HfZr2SeS5 (Cm)

This crystal was modelled from HfZr2Se6 (P-31m) by replacing 83.3% of the Se by S in an ordered pattern.

How was it computed?
r2SCAN+D3(BJ): meta-GGA DFT (our DFT code), gave the structure
G0W0@HSE06: many-body GW (VASP), at the r2SCAN+D3(BJ) geometry
rVV10: plane-wave DFT (our DFT code), relaxed for itself

Computing times, on virtual CPUs of a shared Intel Xeon server
Method | k-points | One run
r2SCAN+D3(BJ) (our DFT code) | 5×5×5 | 2.1 min on 2 CPUs
rVV10 (our DFT code) | 5×5×5 | 3.5 min on 1 CPU
HSE06+D3 (VASP) | 2×2×2 | not given
G0W0@HSE06 (VASP) | 2×2×2 | not given
evGW0@PBEsol (VASP) | 2×2×2 | not given
One run is the wall time to compute the 9-atom cell from scratch, at fixed geometry with those k-points, plus any analysis of its bands, orbitals and charges, which differs between methods. Semilocal runs correct the energies, forces and stresses of HSE06+D3 (VASP) for a coarse k-mesh, and a single run's time leaves them out.

The G0W0@HSE06 gap is rough, as its basis and k-mesh aren't fully converged. The formation energy's elemental references include the S8 molecule.

Where are the atoms?
The crystal is monoclinic (Cm). Its primitive cell in POSCAR format:
HfZr2SeS5
1.0
6.3663 0.0012 0.0026
-3.1821 5.514 0.0026
0.0025 0.0043 5.9318
S Se Zr Hf
5 1 2 1
Direct
0.3305 0.9997 0.2385
0.6701 0.9981 0.7562
0.9997 0.3305 0.2385
0.9981 0.6701 0.7562
0.3325 0.3325 0.7558
0.6682 0.6682 0.2674
0.3304 0.6668 0.9954
0.6668 0.3304 0.9954
0.0036 0.0036 0.9965

What is known of its stability?
At 0 K, r2SCAN+D3(BJ) finds no imaginary vibration at the zone centre.

What does the calculation predict?
Property | Method and value
Band gap (eV) | r2SCAN+D3(BJ) gives 1.11, G0W0@HSE06 gives 1.87, rVV10 gives 0.74
Formation energy (eV/atom) | r2SCAN+D3(BJ) gives −1.832, rVV10 gives −1.634
Volume per atom (Å³) | r2SCAN+D3(BJ) gives 23.14, rVV10 gives 23.53
Harmonic-mean hole mass (m_e) | r2SCAN+D3(BJ) gives 0.76

In r2SCAN+D3(BJ) the gap is indirect; the valence edge is mainly S p and Se p; the conduction edge is mainly Zr d and Hf d. The self-consistent evGW0@PBEsol in the program VASP gives a band gap of 1.74 eV.